Ge3Sn3S2Se4 (P-3m1)

This crystal was built from Pb3Sn3S2Se4 (P-3m1; itself made from PbSe by substitution) by replacing Pb by Ge.

Method
r2SCAN: meta-GGA DFT (our DFT code), gave the structure
PBEsol: plane-wave DFT (our DFT code), relaxed for itself
PET-OMAD-S: machine-learned potential, relaxed for itself

Computing times, on virtual CPUs of a shared AMD EPYC server
Method | k-points | One run
r2SCAN (our DFT code) | 9×9×2 | 94 s on 1 CPU
PBEsol (our DFT code) | 9×9×2 | 58 s on 1 CPU
r2SCAN+rVV10 (VASP) | 9×9×2 | not given
MS-B86bl (VASP) | 9×9×2 | not given
HSE06 (VASP) | 8×8×2 | not given
PET-OMAD-S | n/a | under 1 s on 1 CPU
One run is the wall time to compute the 12-atom cell from scratch, at fixed geometry with those k-points, plus any analysis of its bands, orbitals and charges, which differs between methods. HSE06 (VASP) takes its exact exchange from every second k-point along each axis.

A machine-learned potential finds that this structure, once disturbed, distorts and gains at least 22 meV per atom. The formation energy's elemental references include the S8 molecule.

Properties
Property | r2SCAN | PBEsol | PET-OMAD-S
Formation energy (eV/atom) | −0.250 | −0.334 | −0.334
Volume per atom (Å³) | 23.72 | 22.90 | 22.81
Bulk modulus (GPa) | n/a | 61 | 58
Shear modulus (GPa) | n/a | 36 | 29
Debye temperature from elasticity (K) | n/a | 292 | 263
Highest TO phonon at Γ (cm⁻¹) | 234 | 235 | 223

It has no band gap in r2SCAN.

Stability
The polar vibrations of monochalcogenides of Ge, Sn or Pb are sensitive to the pseudopotential, the basis and, with a narrow gap or none, the k-mesh. Under one functional, two programs can differ on them by tens of cm⁻¹, and even on whether the cell is stable, so a difference between methods needn't come from the functional. At 0 K, r2SCAN finds it unstable, with imaginary vibration at the zone centre (down to 140i cm⁻¹).

Structure
data_Ge3Sn3S2Se4
_symmetry_space_group_name_H-M 'P-3m1'
_symmetry_Int_Tables_number 164
_cell_length_a 4.049
_cell_length_b 4.049
_cell_length_c 20.043
_cell_angle_alpha 90
_cell_angle_beta 90
_cell_angle_gamma 120
loop_
_atom_site_label
_atom_site_fract_x
_atom_site_fract_y
_atom_site_fract_z
S1 0.6667 0.3333 0.0734
Se1 0 0 0.2259
Se2 0.3333 0.6667 0.4085
Sn1 0.6667 0.3333 0.317
Sn2 0 0 0.5
Ge1 0 0 0
Ge2 0.3333 0.6667 0.1461

Sn has 6 Se at 2.97 Å.